MoGaO4 (Cmmm)

This crystal was derived from MoInO4 (Cmmm) by replacing In by Ga.

We optimised the atoms and lattice with plane-wave r2SCAN in our DFT code, keeping the symmetry. For comparison we relaxed it with the hybrid HSE06 (our DFT code), PBEsol (our DFT code) and the machine-learned potential PET-OMat-S.

Computing times, on virtual CPUs of a shared AMD EPYC server
Method | k-points | One run
r2SCAN (our DFT code) | 8×8×11 | 51 s on 1 CPU
r2SCAN (VASP) | 8×8×11 | not given
PBEsol (our DFT code) | 8×8×11 | 28 s on 1 CPU
r2SCAN+rVV10 (VASP) | 8×8×11 | not given
MGGAC (VASP) | 8×8×11 | not given
HSE06 (our DFT code) | 8×8×10 | 34 s on 4 CPUs
PET-OMat-S | n/a | under 1 s on 1 CPU
PBEsol+DMFT (w2dynamics) | 16×10×10 | not given
One run is the wall time to compute the 6-atom cell from scratch, at fixed geometry with those k-points, plus any analysis of its bands, orbitals and charges, which differs between methods. DMFT's k-points and times are for primitive cells, which can have fewer atoms, and one run covers its bands and all the iterations of its loop.

HSE06 tends to make a metal's bands too wide and its moments too large, so a GGA is often nearer to measurement. The density of states is a broadened average over interpolated bands, and can be 20% or more from the value at the Fermi level itself.

data_MoGaO4
_symmetry_space_group_name_H-M 'Cmmm'
_symmetry_Int_Tables_number 65
_cell_length_a 6.437
_cell_length_b 6.71
_cell_length_c 2.896
_cell_angle_alpha 90
_cell_angle_beta 90
_cell_angle_gamma 90
loop_
_atom_site_label
_atom_site_fract_x
_atom_site_fract_y
_atom_site_fract_z
O1 0.2051 0 0.5
O2 0 0.2936 0
Mo1 0 0.5 0.5
Ga1 0 0 0

Property | r2SCAN | HSE06 | PBEsol | PET-OMat-S
Formation energy (eV/atom) | −2.043 | −1.843 | −1.933 | n/a
Volume per atom (Å³) | 10.42 | 10.33 | 10.42 | 10.96
Bulk modulus (GPa) | n/a | 247 | 229 | 199
Density of states at E_F (states/eV per atom) | 0.21 | 0.08 | 0.24 | n/a
Shear modulus (GPa) | n/a | 125 | 112 | 97
Debye temperature from elasticity (K) | n/a | 688 | 651 | 610
Highest phonon at Γ (cm⁻¹) | 835 | n/a | 812 | 765

It has no band gap in r2SCAN, and the states at the Fermi level are mainly Mo d and O p. It has none in HSE06 either. Dynamical mean-field theory (PBEsol+DMFT in w2dynamics; U = 3.7 eV and J = 0.53 eV on Mo d; a static U of 8 eV on O p) describes the paramagnet at 600 K. Such results depend on U and J, and some true Mott insulators stay metals. The paramagnet is a Fermi liquid. It has a mass enhancement of 1.2 and no large unscreened d moment.

At 0 K, r2SCAN finds no imaginary vibration at the zone centre.